Relaxed structures: Y2B2O4SeS

In Y2B2O4SeS, every Y atom was replaced by Sc, In, La or Lu. Each began in the structure of Y2B2O4SeS, and the atoms and the lattice relaxed within its symmetry.

Y2B2O4SeS (Cm), relaxed in r2SCAN (our DFT code):
{"group": "Cm", "cell": {"a": 16.481, "b": 5.514, "c": 4.166, "beta": 90.08}, "sites": [["B", "2a", 0.0409, 0, 0.0894], ["B", "2a", 0.4602, 0.5, 0.5888], ["O", "2a", 0.0321, 0, 0.4211], ["O", "2a", 0.1164, 0, 0.9846], ["O", "2a", 0.3843, 0.5, 0.4843], ["O", "2a", 0.4686, 0.5, 0.9209], ["S", "2a", 0.3039, 0, 0.9924], ["Se", "2a", 0.1908, 0.5, 0.4909], ["Y", "2a", 0.1828, 0, 0.5014], ["Y", "2a", 0.3199, 0.5, 0.9989]]}

Y2B2O4SeS (Cm), relaxed in optB88-vdW (SIESTA):
{"group": "Cm", "cell": {"a": 16.416, "b": 5.484, "c": 4.191, "beta": 90.11}, "sites": [["B", "2a", 0.0416, 0, 0.0895], ["B", "2a", 0.4597, 0.5, 0.5888], ["O", "2a", 0.0331, 0, 0.4231], ["O", "2a", 0.1182, 0, 0.9836], ["O", "2a", 0.3826, 0.5, 0.483], ["O", "2a", 0.4678, 0.5, 0.9227], ["S", "2a", 0.3059, 0, 0.9916], ["Se", "2a", 0.1883, 0.5, 0.4888], ["Y", "2a", 0.1841, 0, 0.5025], ["Y", "2a", 0.3188, 0.5, 0.999]]}

Sc2B2O4SeS (Cm), relaxed in PBEsol (our DFT code):
{"group": "Cm", "cell": {"a": 15.68, "b": 5.12, "c": 4.025, "beta": 90.41}, "sites": [["B", "2a", 0.0434, 0, 0.0907], ["B", "2a", 0.4573, 0.5, 0.5878], ["O", "2a", 0.0351, 0, 0.4313], ["O", "2a", 0.1229, 0, 0.9829], ["O", "2a", 0.3773, 0.5, 0.4774], ["O", "2a", 0.4651, 0.5, 0.9295], ["S", "2a", 0.3062, 0, 0.9822], ["Sc", "2a", 0.1843, 0, 0.5136], ["Sc", "2a", 0.319, 0.5, 0.998], ["Se", "2a", 0.1893, 0.5, 0.4792]]}

Sc2B2O4SeS (Cm), relaxed in optB88-vdW (SIESTA):
{"group": "Cm", "cell": {"a": 15.682, "b": 5.144, "c": 4.061, "beta": 90.42}, "sites": [["B", "2a", 0.0437, 0, 0.0906], ["B", "2a", 0.4571, 0.5, 0.5877], ["O", "2a", 0.0354, 0, 0.4311], ["O", "2a", 0.124, 0, 0.983], ["O", "2a", 0.3763, 0.5, 0.4776], ["O", "2a", 0.4649, 0.5, 0.9292], ["S", "2a", 0.3092, 0, 0.9802], ["Sc", "2a", 0.1855, 0, 0.516], ["Sc", "2a", 0.3181, 0.5, 0.9998], ["Se", "2a", 0.1858, 0.5, 0.4773]]}

In2B2O4SeS (Cm), relaxed in PBEsol (our DFT code):
{"group": "Cm", "cell": {"a": 18.371, "b": 4.381, "c": 4.357, "beta": 96.07}, "sites": [["B", "2a", 0.0375, 0, 0.1181], ["B", "2a", 0.4665, 0.5, 0.5879], ["In", "2a", 0.1662, 0, 0.6836], ["In", "2a", 0.3259, 0.5, 0.7886], ["O", "2a", 0.0294, 0, 0.4354], ["O", "2a", 0.1067, 0, 0.0535], ["O", "2a", 0.3979, 0.5, 0.4515], ["O", "2a", 0.4752, 0.5, 0.9109], ["S", "2a", 0.2958, 0, 0.0266], ["Se", "2a", 0.199, 0.5, 0.4165]]}

In2B2O4SeS (Cm), relaxed in optB88-vdW (SIESTA):
{"group": "Cm", "cell": {"a": 18.678, "b": 4.399, "c": 4.395, "beta": 97.04}, "sites": [["B", "2a", 0.0338, 0, 0.4191], ["B", "2a", 0.4633, 0.5, 0.8834], ["In", "2a", 0.1713, 0, 0.2066], ["In", "2a", 0.3345, 0.5, 0.3114], ["O", "2a", 0.0254, 0, 0.0946], ["O", "2a", 0.1023, 0, 0.5593], ["O", "2a", 0.3944, 0.5, 0.9421], ["O", "2a", 0.4713, 0.5, 0.5663], ["S", "2a", 0.2029, 0.5, 0.9603], ["Se", "2a", 0.3009, 0, 0.5844]]}

La2B2O4SeS (Cm), relaxed in PBEsol (our DFT code):
{"group": "Cm", "cell": {"a": 17.718, "b": 5.711, "c": 4.284, "beta": 90.04}, "sites": [["B", "2a", 0.038, 0, 0.0888], ["B", "2a", 0.463, 0.5, 0.5886], ["La", "2a", 0.1785, 0, 0.5008], ["La", "2a", 0.3235, 0.5, 0], ["O", "2a", 0.0288, 0, 0.4143], ["O", "2a", 0.1086, 0, 0.9866], ["O", "2a", 0.392, 0.5, 0.4867], ["O", "2a", 0.4718, 0.5, 0.9141], ["S", "2a", 0.2933, 0, 0.9968], ["Se", "2a", 0.2025, 0.5, 0.4959]]}

La2B2O4SeS (Cm), relaxed in optB88-vdW (SIESTA):
{"group": "Cm", "cell": {"a": 17.726, "b": 5.796, "c": 4.333, "beta": 90.05}, "sites": [["B", "2a", 0.0382, 0, 0.0882], ["B", "2a", 0.4629, 0.5, 0.588], ["La", "2a", 0.1798, 0, 0.5021], ["La", "2a", 0.3226, 0.5, 0.0009], ["O", "2a", 0.029, 0, 0.413], ["O", "2a", 0.1096, 0, 0.9868], ["O", "2a", 0.3911, 0.5, 0.487], ["O", "2a", 0.4718, 0.5, 0.9129], ["S", "2a", 0.297, 0, 0.9977], ["Se", "2a", 0.1982, 0.5, 0.4962]]}

Lu2B2O4SeS (Cm), relaxed in PBEsol (our DFT code):
{"group": "Cm", "cell": {"a": 16.117, "b": 5.348, "c": 4.105, "beta": 90.13}, "sites": [["B", "2a", 0.0421, 0, 0.0899], ["B", "2a", 0.4591, 0.5, 0.589], ["Lu", "2a", 0.1847, 0, 0.5028], ["Lu", "2a", 0.3184, 0.5, 0.998], ["O", "2a", 0.0338, 0, 0.4262], ["O", "2a", 0.1195, 0, 0.983], ["O", "2a", 0.3812, 0.5, 0.482], ["O", "2a", 0.4669, 0.5, 0.9256], ["S", "2a", 0.3048, 0, 0.9895], ["Se", "2a", 0.1897, 0.5, 0.4868]]}

Lu2B2O4SeS (Cm), relaxed in optB88-vdW (SIESTA):
{"group": "Cm", "cell": {"a": 16.156, "b": 5.381, "c": 4.149, "beta": 90.15}, "sites": [["B", "2a", 0.0423, 0, 0.0897], ["B", "2a", 0.459, 0.5, 0.5887], ["Lu", "2a", 0.1855, 0, 0.5053], ["Lu", "2a", 0.3177, 0.5, 0.9997], ["O", "2a", 0.034, 0, 0.4254], ["O", "2a", 0.1202, 0, 0.9829], ["O", "2a", 0.3806, 0.5, 0.4818], ["O", "2a", 0.4668, 0.5, 0.9248], ["S", "2a", 0.3071, 0, 0.9893], ["Se", "2a", 0.1869, 0.5, 0.485]]}

Sc2B2O4SeS (Cm), held on the lattice of Y2B2O4SeS, relaxed in r2SCAN (our DFT code):
{"group": "Cm", "cell": {"a": 16.48, "b": 5.515, "c": 4.166, "beta": 90.08}, "sites": [["B", "2a", 0.0398, 0, 0.0785], ["B", "2a", 0.4586, 0.5, 0.5757], ["O", "2a", 0.0309, 0, 0.4092], ["O", "2a", 0.115, 0, 0.9673], ["O", "2a", 0.3822, 0.5, 0.4708], ["O", "2a", 0.4664, 0.5, 0.9093], ["S", "2a", 0.2994, 0, 0.9902], ["Sc", "2a", 0.1853, 0, 0.5619], ["Sc", "2a", 0.3227, 0.5, 0.0122], ["Se", "2a", 0.1997, 0.5, 0.4975]]}

Sc2B2O4SeS (Cm), held on the lattice of Y2B2O4SeS, relaxed in PBEsol (our DFT code):
{"group": "Cm", "cell": {"a": 16.431, "b": 5.461, "c": 4.15, "beta": 90.09}, "sites": [["B", "2a", 0.04, 0, 0.0789], ["B", "2a", 0.4582, 0.5, 0.576], ["O", "2a", 0.0313, 0, 0.4114], ["O", "2a", 0.1157, 0, 0.9663], ["O", "2a", 0.3813, 0.5, 0.4706], ["O", "2a", 0.4658, 0.5, 0.9115], ["S", "2a", 0.2987, 0, 0.9914], ["Sc", "2a", 0.1858, 0, 0.5605], ["Sc", "2a", 0.3226, 0.5, 0.0096], ["Se", "2a", 0.2006, 0.5, 0.4963]]}

Sc2B2O4SeS (Cm), held on the lattice of Y2B2O4SeS, relaxed in optB88-vdW (SIESTA):
{"group": "Cm", "cell": {"a": 16.416, "b": 5.484, "c": 4.191, "beta": 90.11}, "sites": [["B", "2a", 0.0407, 0, 0.0814], ["B", "2a", 0.4583, 0.5, 0.5785], ["O", "2a", 0.0322, 0, 0.4143], ["O", "2a", 0.1173, 0, 0.9709], ["O", "2a", 0.3807, 0.5, 0.472], ["O", "2a", 0.4659, 0.5, 0.9139], ["S", "2a", 0.3013, 0, 0.9839], ["Sc", "2a", 0.1853, 0, 0.5553], ["Sc", "2a", 0.3216, 0.5, 0.0126], ["Se", "2a", 0.1966, 0.5, 0.4898]]}
